Orthorhombic Nd3Mn4Cu4 from first principles

The starting structure is that of Ba3Pt4Al4 (Cmcm), with Ba replaced by Nd, Al replaced by Mn, and Pt replaced by Cu.

Method
VASP relaxed the atoms and the lattice in PBE, with PBE PAW potentials (Mn_pv, Cu, Nd_3), a 520 eV cutoff, Gaussian smearing of 0.1 eV and 4×4×3 k-points along the computed cell's own vectors. The spins are collinear and spin–orbit coupling is left out, so no moment has an orbital part. An atom's moment is the part within a sphere round it, so the atoms' moments needn't add up to the cell's. In a test, such moments on V to Ni lay typically 0.2 to 0.4 μB from measured ordered moments. In a test, a search of spin orders like the one below ended with antiparallel spins for three in four known antiferromagnets, and with parallel ones for seven in eight ferromagnets.

Computing times, on virtual CPUs of a shared server
Method | k-points | Work | Runs | Total CPU time
PBE (VASP) | 4×4×3 | 1 cell of 22 atoms, relaxed | 13 | 21 h
A total includes any relaxation, mostly from another method's geometry, and further runs for band edges, spin states, other properties or references, whose cells and meshes can differ.

The 4f electrons of Nd are frozen in the core, as in Nd³⁺, so no computed moment includes theirs. By Hund's rules the free ion has 3.27 μB, from spin and orbit together, and a crystal's field can lower that. The PBE formation energy is against the pure elements, each relaxed by the same method, and has no fitted corrections. In a test on known compounds, such values lay typically 0.05 eV per atom from measured enthalpies, and over 0.18 in one case of ten.

Structure
The crystal is orthorhombic (Cmcm). Its 22-atom cell in fractional coordinates:
a, b, c = 6.718, 6.718, 10.109 Å; α, β, γ = 90°, 90°, 67.25°
Mn 0.1972 0.5613 0.25
Mn 0.5613 0.1972 0.75
Mn 0.8028 0.4387 0.75
Mn 0.4387 0.8028 0.25
Mn 0.5297 0.4703 0.3822
Mn 0.4703 0.5297 0.6178
Mn 0.5297 0.4703 0.1178
Mn 0.4703 0.5297 0.8822
Cu 0.8428 0.5224 0.25
Cu 0.5224 0.8428 0.75
Cu 0.1572 0.4776 0.75
Cu 0.4776 0.1572 0.25
Cu 0.7955 0.2045 0.9631
Cu 0.2045 0.7955 0.0369
Cu 0.7955 0.2045 0.5369
Cu 0.2045 0.7955 0.4631
Nd 0.2395 0.2395 0.5
Nd 0.2395 0.2395 0
Nd 0.7605 0.7605 0.5
Nd 0.7605 0.7605 0
Nd 0.9268 0.0732 0.25
Nd 0.0732 0.9268 0.75

Spin moments in μB, without the 4f electrons of Nd, in the same order of atoms:
PBE: 3.24 −3.23 −3.23 3.24 −2.94 2.93 −2.94 2.93 0.01 −0.01 −0.01 0.01 −0.04 0.04 −0.04 0.04 0.00 0.00 0.00 0.00 −0.06 0.06

Results
Net spin moment of the 22-atom cell, without the 4f electrons of Nd: PBE gives 0.00 μB
Formation energy: PBE gives 0.075 eV/atom
Volume: PBE gives 19.13 Å³ per atom

In PBE the state given has antiparallel spins that cancel, and no gap or one of under 0.1 eV. Its spins started with sizes of 4 μB on Mn. The crystal was first relaxed from a start with parallel spins, and two other patterns of signs were then tried at that geometry. The lower lay 77 meV per atom of Mn below the first state, so it was relaxed in its turn and is the one given. The first had parallel spins, with a net moment of 24.49 μB for this cell. An order that wasn't tried may lie lower. The relaxation kept the symmetry of the atoms and their starting spins. Any distortions of under 0.02 Å were then averaged out.

As the formation energy is positive, the crystal is unstable against its elements in this method.